Relaxed structures: W9MoSi17

A second Mo atom was put on Si sites at different distances from the first, in Mo-doped WSi2. All runs used one cell of 27 atoms, in which the atoms and the lattice relaxed.

W9MoSi17 (C2), relaxed in r2SCAN:
{"group": "C2", "cell": {"a": 13.877, "b": 8.024, "c": 8.076, "beta": 125.26}, "sites": [["Mo", "2a", 0, 0.8253, 0], ["Si", "2a", 0, 0.1548, 0], ["Si", "4c", 0.0268, 0.4167, 0.3351], ["Si", "4c", 0.0308, 0.0807, 0.33], ["Si", "4c", 0.1369, 0.5779, 0.6705], ["Si", "4c", 0.1425, 0.9223, 0.6665], ["Si", "4c", 0.1635, 0.6662, 0.9986], ["Si", "4c", 0.1667, 0.3382, 0.9989], ["Si", "4c", 0.1928, 0.9219, 0.3322], ["Si", "4c", 0.1945, 0.5876, 0.332], ["W", "2a", 0, 0.4906, 0], ["W", "4c", 0.0319, 0.7461, 0.3478], ["W", "4c", 0.1383, 0.2487, 0.666], ["W", "4c", 0.1685, 0.005, 0.9977], ["W", "4c", 0.1945, 0.2535, 0.3338]]}

W9MoSi17 (C2), relaxed in PBEsol:
{"group": "C2", "cell": {"a": 13.856, "b": 8.019, "c": 8.06, "beta": 125.22}, "sites": [["Mo", "2a", 0, 0.8267, 0], ["Si", "2a", 0, 0.1551, 0], ["Si", "4c", 0.0271, 0.4166, 0.3352], ["Si", "4c", 0.0305, 0.0805, 0.3303], ["Si", "4c", 0.1368, 0.5779, 0.6705], ["Si", "4c", 0.1421, 0.9218, 0.667], ["Si", "4c", 0.1629, 0.6673, 0.999], ["Si", "4c", 0.1666, 0.338, 0.9992], ["Si", "4c", 0.1923, 0.9218, 0.3316], ["Si", "4c", 0.1947, 0.5867, 0.3325], ["W", "2a", 0, 0.491, 0], ["W", "4c", 0.032, 0.7463, 0.3477], ["W", "4c", 0.1379, 0.2482, 0.6662], ["W", "4c", 0.1688, 0.005, 0.9989], ["W", "4c", 0.1947, 0.2536, 0.3345]]}

W9Mo2Si16 (P1), close pair, relaxed in r2SCAN:
27
Lattice="-7.0144 4.0571 -0.0754 0.0222 -8.0756 0.0431 -2.2937 4.0086 6.5544" pbc="T T T"
Si -2.296 -5.343 0.012
W -0.004 -3.983 0.021
Si -2.306 -2.723 0
W -2.36 -0.012 -0.01
Si -4.676 1.301 -0.015
W -4.551 -4.093 0.12
Si -3.574 -0.618 2.12
Si -5.878 3.395 2.122
Si -1.163 -4.752 2.222
Si -3.368 -3.426 2.243
W -5.83 -1.999 2.19
W -1.122 -2.027 2.152
Si -1.105 0.619 2.171
Si -5.841 0.667 2.177
W -3.499 2.012 2.175
W -3.589 -1.956 4.234
W -5.749 2.048 4.341
Si -8.151 3.288 4.342
Si -5.869 4.67 4.315
W -8.152 5.997 4.302
Si -5.774 -0.636 4.384
Si -3.507 0.664 4.357
Si -3.376 3.427 4.377
Mo -8.076 0.641 4.451
Mo -2.322 -2.695 6.429
Si -7.03 2.629 6.497
Si -9.276 6.843 6.461

W9Mo2Si16 (P1), close pair, relaxed in PBEsol:
27
Lattice="-6.9969 4.0455 -0.0776 0.0181 -8.0595 0.0434 -2.2846 3.9992 6.5456" pbc="T T T"
Si -2.285 -5.339 0.012
W -0.004 -3.973 0.025
Si -2.305 -2.715 -0.002
W -2.355 -0.012 -0.012
Si -4.666 1.3 -0.019
W -4.549 -4.087 0.119
Si -3.56 -0.623 2.116
Si -5.86 3.381 2.125
Si -1.163 -4.735 2.227
Si -3.371 -3.417 2.232
W -5.816 -2.002 2.188
W -1.126 -2.024 2.152
Si -1.099 0.621 2.159
Si -5.825 0.664 2.172
W -3.489 2.005 2.168
W -3.578 -1.957 4.227
W -5.731 2.041 4.335
Si -8.13 3.274 4.331
Si -5.848 4.659 4.311
W -8.132 5.979 4.292
Si -5.769 -0.636 4.379
Mo -8.059 0.634 4.439
Si -3.493 0.659 4.351
Si -3.365 3.42 4.365
Mo -2.315 -2.694 6.422
Si -7.014 2.619 6.489
Si -9.25 6.825 6.456

W9Mo2Si16 (C2), middle pair, relaxed in r2SCAN:
{"group": "C2", "cell": {"a": 14.017, "b": 8.077, "c": 7.995, "beta": 124.48}, "sites": [["Mo", "4c", 0.0241, 0.1951, 0.35], ["Si", "2a", 0, 0.2774, 0], ["Si", "2a", 0, 0.9591, 0], ["Si", "4c", 0.0251, 0.5187, 0.3337], ["Si", "4c", 0.1335, 0.6896, 0.6628], ["Si", "4c", 0.1412, 0.0266, 0.6691], ["Si", "4c", 0.1622, 0.772, 0.9953], ["Si", "4c", 0.1662, 0.452, 0.0042], ["Si", "4c", 0.187, 0.0346, 0.3331], ["Si", "4c", 0.1969, 0.689, 0.3337], ["W", "2a", 0, 0.6146, 0], ["W", "4c", 0.0297, 0.8537, 0.3335], ["W", "4c", 0.154, 0.3671, 0.6894], ["W", "4c", 0.1737, 0.1149, 0.0106], ["W", "4c", 0.1956, 0.3612, 0.3344]]}

W9Mo2Si16 (C2), middle pair, relaxed in PBEsol:
{"group": "C2", "cell": {"a": 14.003, "b": 8.054, "c": 7.973, "beta": 124.38}, "sites": [["Mo", "4c", 0.0235, 0.1952, 0.3478], ["Si", "2a", 0, 0.2773, 0], ["Si", "2a", 0, 0.9585, 0], ["Si", "4c", 0.0248, 0.5171, 0.3339], ["Si", "4c", 0.1337, 0.6892, 0.6625], ["Si", "4c", 0.1407, 0.0282, 0.6682], ["Si", "4c", 0.1619, 0.7731, 0.9945], ["Si", "4c", 0.1666, 0.4518, 0.0046], ["Si", "4c", 0.1869, 0.0347, 0.3339], ["Si", "4c", 0.1958, 0.6893, 0.3327], ["W", "2a", 0, 0.6147, 0], ["W", "4c", 0.0298, 0.8541, 0.334], ["W", "4c", 0.1548, 0.3667, 0.6892], ["W", "4c", 0.1735, 0.1151, 0.0105], ["W", "4c", 0.1954, 0.3604, 0.3346]]}

W9Mo2Si16 (P1), far pair, relaxed in r2SCAN:
27
Lattice="-6.9502 4.0664 -0.1146 0.0553 -8.0383 -0.254 -2.1059 4.2422 6.808" pbc="T T T"
W -4.356 -3.992 -0.255
Si -2.06 -5.419 -0.141
Si -2.224 -2.483 -0.076
Si -4.524 1.438 -0.086
Si -4.48 -1.226 -0.023
W -6.771 0.219 0.026
Si -3.315 -3.387 1.983
Si -1.006 0.797 2.047
Si -1.081 -4.646 2.102
W -5.685 -1.92 2.072
W -1.072 -1.887 2.082
Si -5.623 0.829 2.141
Si -5.768 3.515 2.112
Si -3.4 -0.482 2.18
W -3.371 2.066 2.246
W -3.375 -2.07 4.074
Si -8.038 0.738 4.084
Si -5.759 -0.537 4.164
Si -8.134 3.554 4.163
W -5.916 2.159 4.316
Si -5.806 4.732 4.444
W -8.032 6.152 4.477
Si -3.388 3.22 4.551
Mo -3.577 0.433 4.841
Mo -8.74 2.023 6.078
W -4.427 4.316 6.67
Si -8.931 7.3 6.659

W9Mo2Si16 (P1), far pair, relaxed in PBEsol:
27
Lattice="-6.919 4.051 -0.1084 0.0422 -8.0305 -0.269 -2.0896 4.2478 6.7981" pbc="T T T"
W -4.342 -3.99 -0.266
Si -2.059 -5.4 -0.154
Si -2.213 -2.481 -0.082
Si -4.506 1.441 -0.084
Si -4.473 -1.211 -0.042
W -6.745 0.222 0.016
Si -3.318 -3.372 1.971
Si -0.996 0.795 2.039
Si -1.085 -4.635 2.088
W -5.667 -1.922 2.054
W -1.066 -1.886 2.075
Si -5.606 0.815 2.135
Si -5.736 3.501 2.112
Si -3.387 -0.479 2.178
W -3.362 2.068 2.246
W -3.371 -2.067 4.066
Si -8.013 0.721 4.085
Si -5.726 -0.566 4.162
Si -8.099 3.541 4.164
W -5.881 2.144 4.305
Si -5.772 4.717 4.441
Si -3.385 3.216 4.54
W -8.006 6.126 4.462
Mo -3.557 0.452 4.822
Mo -8.71 2.004 6.075
Si -8.883 7.29 6.649
W -4.389 4.33 6.667
